Trigonal HgB2C8P8 from first principles

This crystal was derived from HgB2C8N8 (P-3m1) by replacing N by P.

Method
The geometry is from r2SCAN+D3(BJ) (our DFT code, 500 eV cutoff) under symmetry constraints. Values from the hybrid HSE06+D3(BJ) (our DFT code) and rVV10 (our DFT code) follow a separate relaxation.

Computing times, on virtual CPUs of a shared AMD EPYC server
Method | k-points | One run
r2SCAN+D3(BJ) (our DFT code) | 4×4×4 | 62 s on 1 CPU
rVV10 (our DFT code) | 4×4×4 | 46 s on 1 CPU
r2SCANh (VASP) | 2×2×3 | not given
HSE06+D3(BJ) (our DFT code) | 3×3×3 | 50 s on 2 CPUs
One run is the wall time to compute the 19-atom cell from scratch, at fixed geometry with those k-points, plus any analysis of its bands, orbitals and charges, which differs between methods. Semilocal runs correct the energies, forces and stresses of HSE06+D3(BJ) (our DFT code) for a coarse k-mesh, and a single run's time leaves them out.

A machine-learned potential finds that this structure, once disturbed, distorts and gains at least 66 meV per atom. Spin-orbit coupling is left out of the properties listed below, though the crystal holds Hg. The formation energy's elemental references include diamond-cubic C and orthorhombic P. HSE06+D3(BJ) (our DFT code): In tests on layered crystals, this functional made a layer's own lattice about 1% too small, and put the layers about 3% too close. The HSE06+D3(BJ) k-mesh is coarse, which can put its gap about 0.05 eV off.

Structure
data_HgB2C8P8
_symmetry_space_group_name_H-M 'P-3m1'
_symmetry_Int_Tables_number 164
_cell_length_a 8.851
_cell_length_b 8.851
_cell_length_c 6.671
_cell_angle_alpha 90
_cell_angle_beta 90
_cell_angle_gamma 120
loop_
_atom_site_label
_atom_site_fract_x
_atom_site_fract_y
_atom_site_fract_z
B1 0.6667 0.3333 0.326
C1 0.3333 0.6667 0.4356
C2 0.4678 0.2339 0.2687
P1 0.3333 0.6667 0.2026
P2 0.2643 0.1322 0.2826
Hg1 0 0 0

Properties
Property | r2SCAN+D3(BJ) | HSE06+D3(BJ) | rVV10
Band gap (eV) | 0.65 | 1.08 | 0.41
Formation energy (eV/atom) | 1.108 | 1.261 | 0.982
Volume per atom (Å³) | 23.82 | 23.39 | 24.12
Harmonic-mean electron mass (m_e) | 1.290 | 1.281 | 1.204

In r2SCAN+D3(BJ) the gap is indirect; the valence edge is mainly P p and C p.

Stability
At 0 K, r2SCAN+D3(BJ) finds it unstable, with imaginary vibration at the zone centre (down to 51i cm⁻¹). In r2SCAN+D3(BJ) it is unstable against its elements.